Relaxed structures: La3Fe5O12

In La3Fe5O12, one La atom in 12 was replaced by Ca, Sr or Ba. All runs used one cell of 80 atoms, in which the atoms and the lattice relaxed.

La3Fe5O12 (Ia-3d), spin-polarized, relaxed in r2SCAN:
{"group": "Ia-3d", "cell": {"a": 12.792}, "sites": [["Fe", "16a", 0, 0, 0], ["Fe", "24d", 0, 0.25, 0.375], ["La", "24c", 0, 0.25, 0.125], ["O", "96h", 0.0302, 0.0519, 0.649]]}

La3Fe5O12 (Ia-3d), spin-polarized, relaxed in PBEsol (doubtful):
{"group": "Ia-3d", "cell": {"a": 12.487}, "sites": [["Fe", "16a", 0, 0, 0], ["Fe", "24d", 0, 0.25, 0.375], ["La", "24c", 0, 0.25, 0.125], ["O", "96h", 0.0302, 0.0478, 0.6433]]}

La3Fe5O12 (Ia-3d), spin-polarized, relaxed in HSE06:
{"group": "Ia-3d", "cell": {"a": 12.778}, "sites": [["Fe", "16a", 0, 0, 0], ["Fe", "24d", 0, 0.25, 0.375], ["La", "24c", 0, 0.25, 0.125], ["O", "96h", 0.0298, 0.0513, 0.6492]]}

Ca substituting for La in La3Fe5O12 (Ia-3d), 1 in 12, spin-polarized, relaxed in r2SCAN:
{"group": "F222", "cell": {"a": 12.736, "b": 18.034, "c": 18.096}, "sites": [["Ca", "4a", 0, 0, 0], ["Fe", "8e", 0.2455, 0, 0], ["Fe", "8j", 0.0002, 0.25, 0.25], ["Fe", "16k", 0.1233, 0.1231, 0.1239], ["Fe", "16k", 0.1246, 0.0625, 0.812], ["Fe", "16k", 0.1253, 0.1876, 0.4376], ["Fe", "16k", 0.1254, 0.1251, 0.6246], ["La", "4b", 0, 0, 0.5], ["La", "4c", 0.25, 0.25, 0.25], ["La", "4d", 0.25, 0.25, 0.75], ["La", "16k", 0.1243, 0.1857, 0.9383], ["La", "16k", 0.1253, 0.0626, 0.3128], ["O", "16k", 0.0239, 0.1141, 0.4162], ["O", "16k", 0.024, 0.0841, 0.8841], ["O", "16k", 0.073, 0.2147, 0.066], ["O", "16k", 0.0735, 0.0656, 0.7139], ["O", "16k", 0.0944, 0.2252, 0.6737], ["O", "16k", 0.0948, 0.1735, 0.2253], ["O", "16k", 0.1515, 0.0761, 0.0252], ["O", "16k", 0.1571, 0.0251, 0.5756], ["O", "16k", 0.1765, 0.1846, 0.5355], ["O", "16k", 0.177, 0.0355, 0.1848], ["O", "16k", 0.2262, 0.1356, 0.834], ["O", "16k", 0.2267, 0.1657, 0.3649]]}

Ca substituting for La in La3Fe5O12 (Ia-3d), 1 in 12, spin-polarized, relaxed in HSE06:
{"group": "F222", "cell": {"a": 12.718, "b": 18.044, "c": 18.07}, "sites": [["Ca", "4a", 0, 0, 0], ["Fe", "8e", 0.2454, 0, 0], ["Fe", "8j", 0.0003, 0.25, 0.25], ["Fe", "16k", 0.1235, 0.1234, 0.1241], ["Fe", "16k", 0.1245, 0.0627, 0.8119], ["Fe", "16k", 0.1254, 0.1251, 0.6246], ["Fe", "16k", 0.1254, 0.1874, 0.4377], ["La", "4b", 0, 0, 0.5], ["La", "4c", 0.25, 0.25, 0.25], ["La", "4d", 0.25, 0.25, 0.75], ["La", "16k", 0.1242, 0.186, 0.9383], ["La", "16k", 0.1256, 0.0622, 0.3128], ["O", "16k", 0.0235, 0.0852, 0.8838], ["O", "16k", 0.0246, 0.1137, 0.4159], ["O", "16k", 0.0736, 0.2149, 0.0656], ["O", "16k", 0.0738, 0.0651, 0.7137], ["O", "16k", 0.0943, 0.2246, 0.6744], ["O", "16k", 0.0954, 0.1738, 0.2251], ["O", "16k", 0.1515, 0.076, 0.0254], ["O", "16k", 0.1573, 0.0257, 0.5748], ["O", "16k", 0.1762, 0.1851, 0.5356], ["O", "16k", 0.1765, 0.0353, 0.1851], ["O", "16k", 0.2256, 0.136, 0.8343], ["O", "16k", 0.227, 0.1652, 0.3648]]}

Sr substituting for La in La3Fe5O12 (Ia-3d), 1 in 12, spin-polarized, relaxed in r2SCAN:
{"group": "F222", "cell": {"a": 12.773, "b": 18.067, "c": 18.1}, "sites": [["Fe", "8e", 0.2482, 0, 0], ["Fe", "8j", 0.0005, 0.25, 0.25], ["Fe", "16k", 0.1247, 0.1241, 0.1242], ["Fe", "16k", 0.1249, 0.0628, 0.8118], ["Fe", "16k", 0.125, 0.1252, 0.6247], ["Fe", "16k", 0.1255, 0.1875, 0.4377], ["La", "4b", 0, 0, 0.5], ["La", "4c", 0.25, 0.25, 0.25], ["La", "4d", 0.25, 0.25, 0.75], ["La", "16k", 0.1247, 0.1863, 0.938], ["La", "16k", 0.1252, 0.0626, 0.3126], ["O", "16k", 0.0235, 0.0862, 0.8827], ["O", "16k", 0.0243, 0.1143, 0.4161], ["O", "16k", 0.0734, 0.2149, 0.0658], ["O", "16k", 0.0734, 0.0656, 0.7139], ["O", "16k", 0.0945, 0.2251, 0.674], ["O", "16k", 0.0952, 0.1737, 0.2254], ["O", "16k", 0.1556, 0.0253, 0.5759], ["O", "16k", 0.1582, 0.0782, 0.0259], ["O", "16k", 0.1758, 0.1849, 0.5358], ["O", "16k", 0.1768, 0.0352, 0.1847], ["O", "16k", 0.226, 0.1661, 0.3642], ["O", "16k", 0.2266, 0.1356, 0.834], ["Sr", "4a", 0, 0, 0]]}

Sr substituting for La in La3Fe5O12 (Ia-3d), 1 in 12, spin-polarized, relaxed in PBEsol (doubtful):
{"group": "F222", "cell": {"a": 12.475, "b": 17.648, "c": 17.688}, "sites": [["Fe", "8e", 0.2479, 0, 0], ["Fe", "8j", 0, 0.25, 0.25], ["Fe", "16k", 0.1246, 0.0625, 0.8121], ["Fe", "16k", 0.125, 0.125, 0.1251], ["Fe", "16k", 0.1251, 0.1876, 0.4377], ["Fe", "16k", 0.1252, 0.1252, 0.6248], ["La", "4b", 0, 0, 0.5], ["La", "4c", 0.25, 0.25, 0.25], ["La", "4d", 0.25, 0.25, 0.75], ["La", "16k", 0.125, 0.1857, 0.9384], ["La", "16k", 0.1253, 0.0625, 0.3128], ["O", "16k", 0.0177, 0.0877, 0.881], ["O", "16k", 0.0185, 0.1162, 0.4142], ["O", "16k", 0.0771, 0.212, 0.0689], ["O", "16k", 0.0775, 0.0685, 0.7111], ["O", "16k", 0.0947, 0.2206, 0.6728], ["O", "16k", 0.0952, 0.1727, 0.2211], ["O", "16k", 0.1556, 0.0299, 0.5767], ["O", "16k", 0.1577, 0.0786, 0.0308], ["O", "16k", 0.172, 0.1823, 0.5386], ["O", "16k", 0.1729, 0.0382, 0.182], ["O", "16k", 0.2313, 0.1643, 0.3659], ["O", "16k", 0.2318, 0.1338, 0.836], ["Sr", "4a", 0, 0, 0]]}

Sr substituting for La in La3Fe5O12 (Ia-3d), 1 in 12, spin-polarized, relaxed in HSE06:
{"group": "F222", "cell": {"a": 12.752, "b": 18.074, "c": 18.076}, "sites": [["Fe", "8e", 0.248, 0, 0], ["Fe", "8j", 0.0006, 0.25, 0.75], ["Fe", "16k", 0.1247, 0.1882, 0.0631], ["Fe", "16k", 0.1248, 0.1244, 0.8758], ["Fe", "16k", 0.1249, 0.1247, 0.3749], ["Fe", "16k", 0.1256, 0.0623, 0.6873], ["La", "4b", 0, 0, 0.5], ["La", "4c", 0.25, 0.25, 0.25], ["La", "4d", 0.25, 0.25, 0.75], ["La", "16k", 0.1246, 0.0619, 0.1866], ["La", "16k", 0.1255, 0.1874, 0.5622], ["O", "16k", 0.023, 0.1174, 0.0871], ["O", "16k", 0.025, 0.0843, 0.6139], ["O", "16k", 0.0737, 0.2137, 0.435], ["O", "16k", 0.074, 0.0655, 0.7848], ["O", "16k", 0.0943, 0.1748, 0.2756], ["O", "16k", 0.0957, 0.2254, 0.826], ["O", "16k", 0.1558, 0.0751, 0.4741], ["O", "16k", 0.1579, 0.026, 0.9221], ["O", "16k", 0.1755, 0.0359, 0.3146], ["O", "16k", 0.1763, 0.185, 0.965], ["O", "16k", 0.2259, 0.1657, 0.136], ["O", "16k", 0.2264, 0.1358, 0.6655], ["Sr", "4a", 0, 0, 0]]}

Ba substituting for La in La3Fe5O12 (Ia-3d), 1 in 12, spin-polarized, relaxed in r2SCAN:
{"group": "F222", "cell": {"a": 12.812, "b": 18.103, "c": 18.125}, "sites": [["Ba", "4a", 0, 0, 0], ["Fe", "8e", 0.249, 0, 0.5], ["Fe", "8j", 0.0009, 0.25, 0.25], ["Fe", "16k", 0.1243, 0.1253, 0.6248], ["Fe", "16k", 0.1257, 0.0634, 0.8111], ["Fe", "16k", 0.1259, 0.1874, 0.4378], ["Fe", "16k", 0.1263, 0.1253, 0.1248], ["La", "4b", 0, 0, 0.5], ["La", "4c", 0.25, 0.25, 0.25], ["La", "4d", 0.25, 0.25, 0.75], ["La", "16k", 0.1252, 0.187, 0.9376], ["La", "16k", 0.1252, 0.0627, 0.3125], ["O", "16k", 0.023, 0.0894, 0.8797], ["O", "16k", 0.0248, 0.1146, 0.416], ["O", "16k", 0.0734, 0.0656, 0.7135], ["O", "16k", 0.074, 0.2151, 0.0654], ["O", "16k", 0.0944, 0.225, 0.6743], ["O", "16k", 0.0959, 0.174, 0.2259], ["O", "16k", 0.154, 0.0255, 0.5761], ["O", "16k", 0.1653, 0.0802, 0.0267], ["O", "16k", 0.175, 0.1852, 0.5363], ["O", "16k", 0.1765, 0.0348, 0.1846], ["O", "16k", 0.2253, 0.1666, 0.3635], ["O", "16k", 0.2273, 0.1357, 0.834]]}

Ba substituting for La in La3Fe5O12 (Ia-3d), 1 in 12, spin-polarized, relaxed in PBEsol (doubtful):
{"group": "F222", "cell": {"a": 12.504, "b": 17.685, "c": 17.714}, "sites": [["Ba", "4a", 0, 0, 0], ["Fe", "8e", 0.2497, 0, 0.5], ["Fe", "8j", 0.0002, 0.25, 0.25], ["Fe", "16k", 0.1245, 0.1253, 0.6249], ["Fe", "16k", 0.1255, 0.063, 0.8116], ["Fe", "16k", 0.1256, 0.1874, 0.4378], ["Fe", "16k", 0.1264, 0.1259, 0.1258], ["La", "4b", 0, 0, 0.5], ["La", "4c", 0.25, 0.25, 0.25], ["La", "4d", 0.25, 0.25, 0.75], ["La", "16k", 0.1253, 0.0626, 0.3127], ["La", "16k", 0.1254, 0.1864, 0.9381], ["O", "16k", 0.0173, 0.0906, 0.8782], ["O", "16k", 0.0188, 0.1164, 0.4141], ["O", "16k", 0.0775, 0.0684, 0.7109], ["O", "16k", 0.078, 0.2123, 0.0687], ["O", "16k", 0.0947, 0.2206, 0.6731], ["O", "16k", 0.0957, 0.173, 0.2216], ["O", "16k", 0.1545, 0.0302, 0.577], ["O", "16k", 0.1647, 0.0808, 0.0321], ["O", "16k", 0.1715, 0.1827, 0.5389], ["O", "16k", 0.1728, 0.038, 0.182], ["O", "16k", 0.2303, 0.1648, 0.3649], ["O", "16k", 0.2323, 0.1339, 0.8362]]}

Ba substituting for La in La3Fe5O12 (Ia-3d), 1 in 12, spin-polarized, relaxed in HSE06:
{"group": "F222", "cell": {"a": 12.799, "b": 18.098, "c": 18.1}, "sites": [["Ba", "4a", 0, 0, 0], ["Fe", "8e", 0.2493, 0, 0.5], ["Fe", "8j", 0.001, 0.25, 0.75], ["Fe", "16k", 0.1243, 0.1247, 0.3747], ["Fe", "16k", 0.1255, 0.189, 0.0637], ["Fe", "16k", 0.1259, 0.0621, 0.6872], ["Fe", "16k", 0.1263, 0.1248, 0.8747], ["La", "4b", 0, 0, 0.5], ["La", "4c", 0.25, 0.25, 0.25], ["La", "4d", 0.25, 0.25, 0.75], ["La", "16k", 0.1251, 0.0622, 0.1869], ["La", "16k", 0.1254, 0.1876, 0.5626], ["O", "16k", 0.0228, 0.1204, 0.09], ["O", "16k", 0.0255, 0.0844, 0.6142], ["O", "16k", 0.0739, 0.2132, 0.435], ["O", "16k", 0.0743, 0.0652, 0.7847], ["O", "16k", 0.0943, 0.1752, 0.2759], ["O", "16k", 0.0964, 0.2262, 0.8257], ["O", "16k", 0.1541, 0.0753, 0.4737], ["O", "16k", 0.1647, 0.0263, 0.9201], ["O", "16k", 0.1745, 0.0366, 0.3142], ["O", "16k", 0.1763, 0.1849, 0.9654], ["O", "16k", 0.2257, 0.1363, 0.666], ["O", "16k", 0.2266, 0.1657, 0.1361]]}
